Hexagonal Zr2V3Au3 from first principles

The starting structure is that of Zr5Ir3 (P63/mcm), with the Zr on one of its sites replaced by V, and Ir replaced by Au.

VASP relaxed the atoms and the lattice in PBE, with PBE PAW potentials (V_pv, Zr_sv, Au), a 520 eV cutoff, Gaussian smearing of 0.1 eV and 4×4×5 k-points along the computed cell's own vectors. The spins are collinear and spin–orbit coupling is left out, so no moment has an orbital part. An atom's moment is the part within a sphere round it, so the atoms' moments needn't add up to the cell's. In a test, a search of spin orders like the one below ended with antiparallel spins for three in four known antiferromagnets, and with parallel ones for seven in eight ferromagnets.

Computing times, on virtual CPUs of a shared server
Method | k-points | Work | Runs | Total CPU time
PBE (VASP) | 4×4×5 | 1 cell of 16 atoms, relaxed | 5 | 2.2 h
A total includes any relaxation, mostly from another method's geometry, and further runs for band edges, spin states, other properties or references, whose cells and meshes can differ.

A machine-learned potential finds that the relaxed structure, once disturbed, distorts and gains about 188 meV per atom or more. The PBE formation energy is against the pure elements, each relaxed by the same method, and has no fitted corrections. In a test on known compounds, such values lay typically 0.05 eV per atom from measured enthalpies, and over 0.18 in one case of ten.

The crystal is hexagonal, P63/mcm (No. 193), with a = 8.091 Å, c = 5.225 Å. These and the sites are of the conventional cell, and the computed one has 16 atoms.

Element | Site | Position | Spin moment in PBE (μB)
V | 6g | 0, 0.1726, 3/4 | 0.00
Zr | 4d | 1/3, 2/3, 0 | 0.00
Au | 6g | 0, 0.3877, 1/4 | 0.00

Net spin moment of the 16-atom cell: PBE gives 0.00 μB
Formation energy: PBE gives 0.056 eV/atom
Volume: PBE gives 18.51 Å³ per atom

In PBE the state given has no atom with a moment of 0.1 μB or more, and no gap or one of under 0.1 eV. Its spins started with sizes of 2.5 μB on V. The crystal was first relaxed from a start with parallel spins, and two other patterns of signs were then tried at that geometry. The first state is the one given. The nearest other had antiparallel spins that cancel, and lay within 1 meV per atom of V of it, above or below. So small a difference leaves the true order open. The relaxation kept the symmetry of the atoms and their starting spins. Any distortions of under 0.02 Å were then averaged out.

As the formation energy is positive, the crystal is unstable against its elements in this method.